Computed properties of PdPtNi2 (R-3m)

This crystal was derived from FePtNi2 (R-3m; itself made from Ni3Fe by substitution) by replacing Fe by Co, then replacing Co by Pd.

Structure relaxed by PBEsol in the program VASP. Also run on that structure: r2SCAN+rVV10 (VASP). Relaxed separately: the machine-learned potential PET-OMat-S.

Computing times, on virtual CPUs of a shared server
Method | k-points | One run
PBEsol (VASP) | 16×16×16 | 3.4 min on 4 CPUs
r2SCAN+rVV10 (VASP) | 16×16×16 | 16 min on 8 CPUs
PET-OMat-S | n/a | under 1 s on 1 CPU
One run is the wall time to compute the 4-atom cell from scratch, at fixed geometry with those k-points, plus any analysis of its bands, orbitals and charges, which differs between methods.

The density of states is a broadened average over interpolated bands, and can be 20% or more from the value at the Fermi level itself. The Fermi velocity is from interpolated bands, which at times puts it 10 to 20% too low. Bulk PdPtNi2 was computed with parallel spins. At its relaxed geometry under PBEsol, one antiparallel start ends about 65 meV per magnetic atom higher, and no other order was tried.

Trigonal, R-3m (No. 166, hexagonal axes), with a = 2.668 Å, c = 25.051 Å
Pd 3a (0, 0, 0)
Ni 6c (0, 0, 0.2504)
Pt 3b (0, 0, 1/2)

Formation energy (eV/atom): PBEsol gives 0.011, PET-OMat-S gives −0.004
Spin moment per atom (μB): PBEsol gives 0.52, r2SCAN+rVV10 gives 0.56
Volume per atom (Å³): PBEsol gives 12.87, PET-OMat-S gives 13.37
Bulk modulus (GPa): PET-OMat-S gives 197
Density of states at E_F (states/eV per atom): PBEsol gives 1.51, r2SCAN+rVV10 gives 0.63
Mean Fermi velocity (10⁵ m/s): PBEsol gives 2.9, r2SCAN+rVV10 gives 4.9

It has no band gap in PBEsol, and the states at the Fermi level are mainly Ni d.

At 0 K, PET-OMat-S finds no imaginary vibration in a supercell of 64 atoms.